Relaxed structures: PdCoO2

A uniaxial stress strained PdCoO2 along [11-20]. Positive strain is tensile. Indices refer to the conventional cell of the ordered crystal (R-3m). The atoms and the rest of the lattice relaxed, so that the only stress is the imposed one.

PdCoO2 (R-3m), -1.2% uniaxial strain along [11-20], relaxed in PBE (VASP):
{"group": "C2/m", "cell": {"a": 4.977, "b": 2.827, "c": 6.189, "beta": 105.62}, "sites": [["Co", "2d", 0, 0.5, 0.5], ["O", "4i", 0.1136, 0, 0.3377], ["Pd", "2a", 0, 0, 0]]}

PdCoO2 (R-3m), +1.2% uniaxial strain along [11-20], relaxed in PBE (VASP):
{"group": "C2/m", "cell": {"a": 4.936, "b": 2.896, "c": 6.159, "beta": 105.44}, "sites": [["Co", "2d", 0, 0.5, 0.5], ["O", "4i", 0.1118, 0, 0.3387], ["Pd", "2a", 0, 0, 0]]}

PdCoO2 (R-3m), +2.4% uniaxial strain along [11-20], relaxed in PBE (VASP):
{"group": "C2/m", "cell": {"a": 4.917, "b": 2.93, "c": 6.144, "beta": 105.37}, "sites": [["Co", "2d", 0, 0.5, 0.5], ["O", "4i", 0.111, 0, 0.3391], ["Pd", "2a", 0, 0, 0]]}

PdCoO2 (R-3m), +2.4% uniaxial strain along [11-20], other dimensions held, relaxed in PBE (VASP):
{"group": "C2/m", "cell": {"a": 4.956, "b": 2.93, "c": 6.174, "beta": 105.52}, "sites": [["Co", "2d", 0, 0.5, 0.5], ["O", "4i", 0.1115, 0, 0.3394], ["Pd", "2a", 0, 0, 0]]}
